Relaxed structures: Sb2Se3

A uniaxial stress strained a sheet of Sb2Se3 along a shortest lattice vector. Positive strain is tensile. The atoms and the rest of the lattice relaxed, so that the only stress is the imposed one.

A sheet of Sb2Se3, +1% uniaxial strain along a shortest lattice vector, relaxed in PBEsol (VASP):
10
Lattice="0 -9.8949 0 4.0108 0 0 0 0 18.0508" pbc="T T F"
Se 3.008 -8.151 6.018
Sb 1.003 -9.605 7.169
Se 1.003 -4.82 7.259
Sb 3.008 -6.402 8.294
Se 3.008 -1.595 8.614
Se 1.003 -8.3 9.437
Sb 1.003 -3.493 9.757
Se 3.008 -5.075 10.792
Sb 3.008 -0.289 10.882
Se 1.003 -1.744 12.033

A sheet of Sb2Se3, +2% uniaxial strain along a shortest lattice vector, relaxed in PBEsol (VASP):
10
Lattice="0 -9.8275 0 4.0505 0 0 0 0 18.0508" pbc="T T F"
Se 3.038 -8.121 6.015
Sb 1.013 -9.554 7.172
Se 1.013 -4.778 7.263
Sb 3.038 -6.357 8.286
Se 3.038 -1.597 8.62
Se 1.013 -8.231 9.431
Sb 1.013 -3.471 9.765
Se 3.038 -5.05 10.788
Sb 3.038 -0.273 10.879
Se 1.013 -1.706 12.035

A sheet of Sb2Se3, +4% uniaxial strain along a shortest lattice vector, relaxed in PBEsol (VASP):
10
Lattice="0 -9.7353 0 4.1299 0 0 0 0 18.0508" pbc="T T F"
Se 3.097 -8.078 6.032
Sb 1.032 -9.483 7.177
Se 1.032 -4.756 7.266
Sb 3.097 -6.301 8.29
Se 3.097 -1.584 8.623
Se 1.032 -8.151 9.428
Sb 1.032 -3.435 9.761
Se 3.097 -4.979 10.785
Sb 3.097 -0.253 10.874
Se 1.032 -1.658 12.019

A sheet of Sb2Se3, +4% uniaxial strain along a shortest lattice vector, other dimensions held, relaxed in PBEsol (VASP):
10
Lattice="0 -9.9428 0 4.1299 0 0 0 0 18.0508" pbc="T T F"
Se 3.097 -8.19 6.094
Sb 1.032 -9.63 7.211
Se 1.032 -4.974 7.266
Sb 3.097 -6.456 8.349
Se 3.097 -1.591 8.568
Se 1.032 -8.351 9.483
Sb 1.032 -3.487 9.702
Se 3.097 -4.969 10.785
Sb 3.097 -0.312 10.84
Se 1.032 -1.753 11.957
